Crystal record: BaNiRhGe2 (I-4m2)

This crystal was modelled from BaCoRhGe2 (I-4m2) by replacing Co by Ni.

r2SCAN: meta-GGA DFT (our DFT code), gave the structure
PBEsol: plane-wave DFT (our DFT code), relaxed for itself

Computing times, on virtual CPUs of a shared AMD EPYC server
Method | k-points | One run
r2SCAN (our DFT code) | 9×9×9 | 73 s on 1 CPU
PBEsol (our DFT code) | 9×9×9 | 54 s on 1 CPU
TPSS (VASP) | 9×9×9 | not given
HSE06 (our DFT code) | 7×7×7 | 72 s on 4 CPUs
One run is the wall time to compute the 5-atom cell from scratch, at fixed geometry with those k-points, plus any analysis of its bands, orbitals and charges, which differs between methods.

The properties listed below are for a state with no moment on Ni. The plasma energy is the unscreened one, from the bands' slopes on the Fermi surface, which was sampled on a fine grid of its own, and not on the k-mesh. It is not the plasmon's energy, which is shifted by transitions between bands. Among metals that have been measured, Drude fits to optical data mostly come within 10% of such values for simple and noble metals. They are up to about 40% lower for transition metals and their compounds, and lower still for strongly correlated ones. The mean over directions is a root mean square, and can be far from the value in any one direction: here the values in the basal plane and along c differ by a factor of up to 1.9. The resistivity is only the part that phonons cause in a perfect, ordered crystal, by the Boltzmann equation with harmonic phonons and no thermal expansion. In tests, half of 74 compounds measured 1.1 to 2 times r2SCAN's value, or 1.2 to 2.1 times PBEsol's, in part from their defects. A quarter measured more, carbides often several times as much, and a few about a third less than was computed. The mean over directions is the inverse of the mean conductivity, and is near a polycrystal's value.

The crystal is tetragonal (I-4m2). Its primitive cell in POSCAR format:
BaNiRhGe2
1.0
-4.0039 0 0
0 4.0039 0
2.0019 -2.0019 -6.5294
Ni Ge Rh Ba
1 2 1 1
Direct
0.25 0.75 0.5
0.6497 0.6497 0.2994
0.3503 0.3503 0.7006
0.75 0.25 0.5
0 0 0

At 0 K, r2SCAN finds no imaginary vibration in a supercell of 135 atoms.

Property | r2SCAN | PBEsol
Formation energy (eV/atom) | −0.613 | −0.590
Volume per atom (Å³) | 20.93 | 20.09
Resistivity from phonons at 300 K (mean over directions), in μΩ cm | 44.7 | 42.7
Drude plasma energy (mean over directions), in eV | 3.42 | 3.49

It has no band gap in r2SCAN. It has none in HSE06 either.